Relaxed structures: SnPtS3Se

One point defect at a time was put into strained SnPtS3Se: Se-on-S antisite (site 2 of 3); H interstitial. The perfect cell has 24 atoms. Its lattice was held, and the atoms relaxed.

A neutral Se-on-S antisite (site 2 of 3) in SnPtS3Se (P3m1), under -0.8% of biaxial strain in the (0001) plane (on the ordered crystal's own axes), 24-atom cell, relaxed in PBE+D3(BJ):
{"group": "P3m1", "cell": {"a": 7.237, "c": 11.135}, "sites": [["Pt", "1b", "1/3", "2/3", 0.1319], ["Pt", "3d", 0.3365, 0.1683, 0.1328], ["S", "1a", 0, 0, 0.48], ["S", "1c", "2/3", "1/3", 0.2442], ["S", "3d", 0.0019, 0.5009, 0.479], ["S", "3d", 0.1663, 0.3325, 0.238], ["S", "3d", 0.5006, 0.0012, 0.0253], ["Se", "1a", 0, 0, 0.0111], ["Se", "1b", "1/3", "2/3", 0.7636], ["Se", "3d", 0.3359, 0.168, 0.7624], ["Sn", "1c", "2/3", "1/3", 0.6115], ["Sn", "3d", 0.1667, 0.3334, 0.615]]}

A neutral H interstitial in SnPtS3Se (P3m1), under -0.8% of biaxial strain in the (0001) plane (on the ordered crystal's own axes), 24-atom cell, relaxed in PBE+D3(BJ):
25
Lattice="-3.6183 6.2671 0 -3.6183 -6.2671 0 0 0 11.1346" pbc="T T T"
S -5.479 -1.07 0.264
S -1.867 -1.068 0.261
S -3.671 2.057 0.261
S -3.674 -4.206 0.406
Pt -1.833 -3.143 1.487
Pt -0.055 -0.058 1.489
Pt -3.673 -0.027 1.479
Pt -1.891 3.121 1.489
S -3.671 -2.097 2.693
S -5.464 1.009 2.693
S -1.881 1.007 2.694
S -3.67 4.152 2.671
S -3.668 -4.203 5.305
S -5.481 -1.071 5.3
S -1.855 -1.071 5.301
S -3.667 2.069 5.301
Sn -3.668 -2.116 6.82
Sn -5.479 1.021 6.82
Sn -1.857 1.021 6.822
Sn -3.668 4.153 6.799
Se -1.855 -3.156 8.49
Se -3.668 -0.025 8.488
Se -0.049 -0.029 8.491
Se -1.862 3.112 8.491
H -3.692 -4.217 10.146
